Relaxed structures: Ti3Pt3Ge2Si

Biaxial strain was applied to Ti3Pt3Ge2Si in the (001) plane. Positive strain is tensile. The atoms and the rest of the lattice relaxed, so that the only stress is the imposed one.

Ti3Pt3Ge2Si (I-4m2), +1.5% biaxial strain in the (001) plane, relaxed in PBE (VASP):
{"group": "I-4m2", "cell": {"a": 4.274, "c": 17.567}, "sites": [["Ge", "4e", 0, 0, 0.3337], ["Pt", "2d", 0, 0.5, 0.75], ["Pt", "4f", 0, 0.5, 0.0803], ["Si", "2a", 0, 0, 0], ["Ti", "2b", 0, 0, 0.5], ["Ti", "4e", 0, 0, 0.1653]]}

Ti3Pt3Ge2Si (I-4m2), +3% biaxial strain in the (001) plane, relaxed in PBE (VASP):
{"group": "I-4m2", "cell": {"a": 4.337, "c": 17.274}, "sites": [["Ge", "4e", 0, 0, 0.3336], ["Pt", "2d", 0, 0.5, 0.75], ["Pt", "4f", 0, 0.5, 0.0803], ["Si", "2a", 0, 0, 0], ["Ti", "2b", 0, 0, 0.5], ["Ti", "4e", 0, 0, 0.1652]]}

Ti3Pt3Ge2Si (I-4m2), +4.5% biaxial strain in the (001) plane, relaxed in PBE (VASP):
{"group": "I-4m2", "cell": {"a": 4.4, "c": 17.006}, "sites": [["Ge", "4e", 0, 0, 0.3335], ["Pt", "2d", 0, 0.5, 0.75], ["Pt", "4f", 0, 0.5, 0.0803], ["Si", "2a", 0, 0, 0], ["Ti", "2b", 0, 0, 0.5], ["Ti", "4e", 0, 0, 0.1652]]}

Ti3Pt3Ge2Si (I-4m2), +4.5% biaxial strain in the (001) plane, other dimensions held, relaxed in PBE (VASP):
{"group": "I-4m2", "cell": {"a": 4.4, "c": 17.884}, "sites": [["Ge", "4e", 0, 0, 0.3336], ["Pt", "2d", 0, 0.5, 0.75], ["Pt", "4f", 0, 0.5, 0.0801], ["Si", "2a", 0, 0, 0], ["Ti", "2b", 0, 0, 0.5], ["Ti", "4e", 0, 0, 0.165]]}
